Relaxed structures: Au5Cu3Sn8

In Au5Cu3Sn8, every Cu atom was replaced by Ni, Pd or Ag. Each began in the structure of Au5Cu3Sn8, and the atoms and the lattice relaxed within its symmetry.

Au5Cu3Sn8 (P-3m1), relaxed in PBE (CP2K):
{"group": "P-3m1", "cell": {"a": 4.382, "c": 21.646}, "sites": [["Au", "1a", 0, 0, 0], ["Au", "2c", 0, 0, 0.2447], ["Au", "2c", 0, 0, 0.3779], ["Cu", "1b", 0, 0, 0.5], ["Cu", "2c", 0, 0, 0.1226], ["Sn", "2d", "1/3", "2/3", 0.1795], ["Sn", "2d", "1/3", "2/3", 0.4434], ["Sn", "2d", "1/3", "2/3", 0.6887], ["Sn", "2d", "1/3", "2/3", 0.934]]}

Au5Ni3Sn8 (P-3m1), relaxed in PBE (CP2K):
{"group": "P-3m1", "cell": {"a": 4.258, "c": 21.823}, "sites": [["Au", "1a", 0, 0, 0], ["Au", "2c", 0, 0, 0.2426], ["Au", "2c", 0, 0, 0.3784], ["Ni", "1b", 0, 0, 0.5], ["Ni", "2c", 0, 0, 0.1212], ["Sn", "2d", "1/3", "2/3", 0.1728], ["Sn", "2d", "1/3", "2/3", 0.4481], ["Sn", "2d", "1/3", "2/3", 0.6895], ["Sn", "2d", "1/3", "2/3", 0.9303]]}

Au5Pd3Sn8 (P-3m1), relaxed in PBE (CP2K):
{"group": "P-3m1", "cell": {"a": 4.303, "c": 22.826}, "sites": [["Au", "1a", 0, 0, 0], ["Au", "2c", 0, 0, 0.2479], ["Au", "2c", 0, 0, 0.3764], ["Pd", "1b", 0, 0, 0.5], ["Pd", "2c", 0, 0, 0.1239], ["Sn", "2d", "1/3", "2/3", 0.1822], ["Sn", "2d", "1/3", "2/3", 0.4418], ["Sn", "2d", "1/3", "2/3", 0.688], ["Sn", "2d", "1/3", "2/3", 0.9343]]}

Au5Ag3Sn8 (P-3m1), relaxed in PBE (CP2K):
{"group": "P-3m1", "cell": {"a": 4.45, "c": 22.671}, "sites": [["Ag", "1b", 0, 0, 0.5], ["Ag", "2c", 0, 0, 0.125], ["Au", "1a", 0, 0, 0], ["Au", "2c", 0, 0, 0.2495], ["Au", "2c", 0, 0, 0.3755], ["Sn", "2d", "1/3", "2/3", 0.1909], ["Sn", "2d", "1/3", "2/3", 0.4335], ["Sn", "2d", "1/3", "2/3", 0.687], ["Sn", "2d", "1/3", "2/3", 0.9418]]}

Au5Pd3Sn8 (P-3m1), held on the lattice of Au5Cu3Sn8, relaxed in PBEsol (Quantum ESPRESSO):
{"group": "P-3m1", "cell": {"a": 4.256, "c": 21.23}, "sites": [["Au", "1a", 0, 0, 0], ["Au", "2c", 0, 0, 0.2481], ["Au", "2c", 0, 0, 0.3755], ["Pd", "1b", 0, 0, 0.5], ["Pd", "2c", 0, 0, 0.1238], ["Sn", "2d", "1/3", "2/3", 0.1813], ["Sn", "2d", "1/3", "2/3", 0.4426], ["Sn", "2d", "1/3", "2/3", 0.6882], ["Sn", "2d", "1/3", "2/3", 0.9337]]}

Au5Pd3Sn8 (P-3m1), held on the lattice of Au5Cu3Sn8, relaxed in PBE (CP2K):
{"group": "P-3m1", "cell": {"a": 4.382, "c": 21.646}, "sites": [["Au", "1a", 0, 0, 0], ["Au", "2c", 0, 0, 0.2481], ["Au", "2c", 0, 0, 0.3756], ["Pd", "1b", 0, 0, 0.5], ["Pd", "2c", 0, 0, 0.1238], ["Sn", "2d", "1/3", "2/3", 0.1817], ["Sn", "2d", "1/3", "2/3", 0.4423], ["Sn", "2d", "1/3", "2/3", 0.6882], ["Sn", "2d", "1/3", "2/3", 0.9339]]}
